Ti3TaCo12 (R-3m)

The starting structure is that of TiCo3 (Pm-3m), with 1/4 of the Ti replaced by Ta in one ordered arrangement.

How was it computed?
The geometry is from LDA (Quantum ESPRESSO, 50 Ry cutoff) under symmetry constraints. Single-point runs followed with r2SCAN (VASP). Values from the machine-learned potential MACE-MPA-0 follow a separate relaxation.

Computing times, on virtual CPUs of a shared server
Method | k-points | One run
LDA (Quantum ESPRESSO) | 7×7×7 | 6.5 min on 16 CPUs
r2SCAN (VASP) | 7×7×7 | not given
MACE-MPA-0 | n/a | under 1 s on 1 CPU
One run is the wall time to compute the 16-atom cell from scratch, at fixed geometry with those k-points, plus any analysis of its bands, orbitals and charges, which differs between methods.

The density of states is a broadened average over interpolated bands, and can be 20% or more from the value at the Fermi level itself. The properties listed below are for a state with no moment on Co.

Where are the atoms?
data_Ti3TaCo12
_symmetry_space_group_name_H-M 'R-3m'
_symmetry_Int_Tables_number 166
_cell_length_a 4.958
_cell_length_b 4.958
_cell_length_c 24.269
_cell_angle_alpha 90
_cell_angle_beta 90
_cell_angle_gamma 120
loop_
_atom_site_label
_atom_site_fract_x
_atom_site_fract_y
_atom_site_fract_z
Ti1 0 0 0.2498
Ti2 0 0 0.5
Co1 0 0.5 0
Co2 0.1678 0.3356 0.0841
Co3 0 0.5 0.5
Ta1 0 0 0

What is known of its stability?
At 0 K, MACE-MPA-0 finds no imaginary vibration in a supercell of 64 atoms.

What does the calculation predict?
Property | LDA | MACE-MPA-0 | r2SCAN
Formation energy (eV/atom) | −0.320 | −0.258 | n/a
Volume per atom (Å³) | 10.76 | 11.82 | n/a
Bulk modulus (GPa) | n/a | 197 | n/a
Density of states within 0.4 eV of E_F (states/eV per atom) | 1.18 | n/a | 0.97

It has no band gap in LDA, and the states at the Fermi level are mainly Co d.